Relaxed structures: Se2S

In Se2S, one Se atom in 24 (site 2 of 2) was replaced by Cl, As or Sb. All runs used one cell of 36 atoms, in which the atoms and the lattice relaxed.

Cl substituting for Se (site 2 of 2) in Se2S (P21), 1 in 24, spin-polarized, relaxed in r2SCAN+D3(BJ):
36
Lattice="-4.1411 8.2551 4.7593 -4.316 -8.3666 4.8061 4.0648 0.013 9.587" pbc="T T T"
Se -0.28 -0.27 2.803
Se -1.673 -3.507 3.698
S 0.002 1.513 4.182
S -4.382 -2.68 5.313
S -0.348 -2.646 5.274
S -4.344 5.572 5.294
Se 1.424 0.801 5.649
Se -2.667 0.75 5.983
Se -4.3 3.955 6.815
Se -4.418 -4.28 6.855
Se 0.116 -0.016 7.581
Se -4.093 -0.009 7.697
Se -5.854 -3.382 8.51
Se -1.667 -3.358 8.523
Se -1.594 4.917 8.49
S 0.087 1.593 8.925
S -3.773 1.6 9.184
Cl -6.893 1.428 9.876
S -4.476 -2.652 10.104
S -0.287 -2.658 10.123
S -0.212 5.637 10.083
Se -2.534 0.678 10.749
Se 1.89 0.404 11.218
Se -4.452 -4.286 11.617
Se -0.34 -4.303 11.632
Se -4.377 4.029 11.595
Se -0.177 4.018 11.599
Se -4.214 -0.092 12.242
Se 0.042 -0.219 12.563
Se -1.728 -3.373 13.316
Se -1.644 4.856 13.277
S -0.467 -6.857 13.693
S -4.172 1.462 13.813
S 0.004 1.457 13.988
Se -2.87 0.704 15.433
Se -4.367 -0.236 17.041

Cl substituting for Se (site 2 of 2) in Se2S (P21), 1 in 24, spin-polarized, relaxed in rVV10:
36
Lattice="-4.0545 8.2479 4.8818 -4.1958 -8.3133 4.8759 3.9454 0.0369 9.7624" pbc="T T T"
Se -0.25 -0.242 2.812
Se -1.634 -3.46 3.797
S -0.054 1.561 4.246
S -4.205 -2.628 5.438
S -0.249 -2.576 5.401
S -4.159 5.635 5.461
Se 1.391 0.827 5.77
Se -2.615 0.793 6.018
Se -4.226 -4.26 7.017
Se -4.119 3.968 7
Se -0.038 0.01 7.71
Se -4.044 -0.025 7.793
Se -5.706 -3.327 8.711
Se -1.631 -3.334 8.707
Se -1.594 4.942 8.713
S 0.044 1.638 9.121
S -3.738 1.638 9.293
Cl -6.757 1.467 10.028
S -4.264 -2.593 10.338
S -0.208 -2.612 10.348
S -0.141 5.682 10.33
Se -2.442 0.732 10.901
Se 1.751 0.436 11.335
Se -4.279 -4.268 11.885
Se -0.27 -4.309 11.877
Se -4.185 4.04 11.861
Se -0.117 4.03 11.881
Se -4.173 -0.09 12.433
Se -0.116 -0.212 12.772
Se -1.72 -3.343 13.593
Se -1.641 4.919 13.59
S -0.589 -6.795 13.902
S -4.159 1.497 14.036
S -0.147 1.537 14.185
Se -2.809 0.754 15.716
Se -4.375 -0.229 17.345

As substituting for Se (site 2 of 2) in Se2S (P21), 1 in 24, spin-polarized, relaxed in r2SCAN+D3(BJ):
36
Lattice="-4.1718 8.2558 4.7291 -4.1456 -8.2273 4.702 4.119 0.01 9.5555" pbc="T T T"
Se -0.017 -0.012 2.728
Se -1.57 -3.383 3.677
S 0.348 1.546 4.284
S -4.303 -2.585 5.207
S -4.347 5.709 5.247
S -0.205 -2.596 5.251
Se -2.564 0.845 5.74
Se 1.596 0.647 5.868
Se -4.278 -4.187 6.742
Se -4.247 4.074 6.747
Se -3.999 -0.057 7.403
Se 0.02 -0.109 7.485
Se -5.721 -3.299 8.416
Se -1.562 -3.338 8.447
Se -1.569 4.927 8.461
S -3.994 1.541 8.938
S 0.107 1.525 8.976
S -0.182 -2.593 10.023
S -4.327 -2.548 9.979
S -0.183 5.684 10.029
Se -2.615 0.815 10.538
As -6.899 1.111 10.547
Se 1.472 0.783 10.576
Se -4.261 -4.166 11.498
Se -0.156 -4.216 11.543
Se -4.276 4.052 11.51
Se -0.117 4.079 11.558
Se -4.081 -0.047 12.201
Se 0.004 -0.032 12.262
Se -1.592 -3.306 13.198
Se -1.586 4.945 13.216
S -0.064 -6.696 13.702
S -4.041 1.543 13.741
S 0.137 1.604 13.752
Se -2.582 0.847 15.294
Se -3.922 -0.106 16.981

As substituting for Se (site 2 of 2) in Se2S (P21), 1 in 24, spin-polarized, relaxed in rVV10:
36
Lattice="-4.0944 8.2599 4.8688 -4.0758 -8.232 4.8355 3.9265 0.0149 9.7268" pbc="T T T"
Se -0.077 -0.06 2.709
Se -1.546 -3.363 3.799
S 0.083 1.555 4.313
S -4.103 -2.577 5.403
S -0.113 -2.582 5.416
S -4.142 5.727 5.447
Se 1.471 0.731 5.928
Se -2.566 0.823 5.874
Se -4.107 -4.224 6.967
Se -4.101 4.04 6.971
Se -4.069 -0.12 7.565
Se -0.096 -0.131 7.602
Se -5.628 -3.286 8.684
Se -1.581 -3.312 8.673
Se -1.595 4.936 8.689
S -4.1 1.536 9.109
S -0.091 1.548 9.121
S -0.141 -2.561 10.29
S -4.181 -2.538 10.288
S -0.148 5.697 10.302
Se -2.653 0.815 10.754
Se 1.359 0.819 10.757
As -6.775 1.207 10.818
Se -4.156 -4.208 11.83
Se -0.153 -4.234 11.832
Se -4.16 4.028 11.846
Se -0.128 4.044 11.857
Se -4.174 -0.076 12.453
Se -0.159 -0.071 12.467
Se -1.65 -3.292 13.524
Se -1.643 4.964 13.55
S -0.234 -6.638 13.946
S -4.147 1.565 14.013
S -0.102 1.597 14.004
Se -2.666 0.828 15.624
Se -4.115 -0.111 17.339

Sb substituting for Se (site 2 of 2) in Se2S (P21), 1 in 24, spin-polarized, relaxed in r2SCAN+D3(BJ):
36
Lattice="-4.165 8.2343 4.7346 -4.1656 -8.2323 4.7292 4.1293 0.0034 9.5922" pbc="T T T"
Se -0.067 -0.062 2.813
Se -1.573 -3.421 3.692
S 0.274 1.539 4.33
S -4.304 -2.613 5.235
S -0.221 -2.607 5.269
S -4.355 5.699 5.266
Se -2.559 0.81 5.767
Se 1.564 0.67 5.898
Se -4.298 -4.215 6.774
Se -4.234 4.056 6.756
Se -4.003 -0.063 7.439
Se 0.03 -0.117 7.536
Se -5.738 -3.316 8.46
Se -1.563 -3.347 8.481
Se -1.562 4.911 8.49
S -3.875 1.547 8.964
S 0.109 1.508 9.039
S -4.337 -2.579 10.021
S -0.196 -2.598 10.065
S -0.182 5.664 10.063
Sb -6.799 1.083 10.547
Se -2.551 0.767 10.58
Se 1.494 0.762 10.627
Se -4.257 4.036 11.547
Se -4.271 -4.187 11.554
Se -0.176 -4.228 11.587
Se -0.111 4.066 11.601
Se -4.057 -0.085 12.23
Se 0.03 -0.058 12.319
Se -1.594 -3.307 13.256
Se -1.578 4.931 13.264
S -0.196 -6.658 13.649
S -4.047 1.518 13.758
S 0.166 1.576 13.814
Se -2.609 0.832 15.327
Se -3.979 -0.113 16.994

Sb substituting for Se (site 2 of 2) in Se2S (P21), 1 in 24, spin-polarized, relaxed in rVV10:
36
Lattice="-4.1086 8.2455 4.8863 -4.1008 -8.2308 4.8661 3.9322 0.0099 9.764" pbc="T T T"
Se -0.146 -0.082 2.792
Se -1.556 -3.404 3.813
S 0.022 1.564 4.364
S -4.105 -2.615 5.436
S -0.135 -2.593 5.433
S -4.18 5.74 5.488
Se -2.582 0.802 5.896
Se 1.439 0.74 5.954
Se -4.139 -4.249 7.017
Se -4.11 4.037 6.993
Se -4.079 -0.146 7.59
Se -0.1 -0.139 7.639
Se -1.587 -3.313 8.715
Se -1.595 4.927 8.735
Se -5.664 -3.273 8.763
S -4.022 1.527 9.126
S -0.109 1.53 9.171
S -0.157 -2.562 10.337
S -4.197 -2.559 10.351
S -0.146 5.675 10.35
Se -2.61 0.782 10.796
Se 1.356 0.805 10.808
Sb -6.721 1.258 10.851
Se -4.184 -4.222 11.906
Se -0.188 -4.246 11.878
Se -4.168 4.026 11.902
Se -0.132 4.041 11.924
Se -4.164 -0.103 12.497
Se -0.165 -0.08 12.522
Se -1.66 -3.291 13.59
Se -1.655 4.967 13.612
S -0.389 -6.612 13.887
S -4.165 1.545 14.054
S -0.11 1.583 14.068
Se -2.705 0.812 15.677
Se -4.182 -0.125 17.367
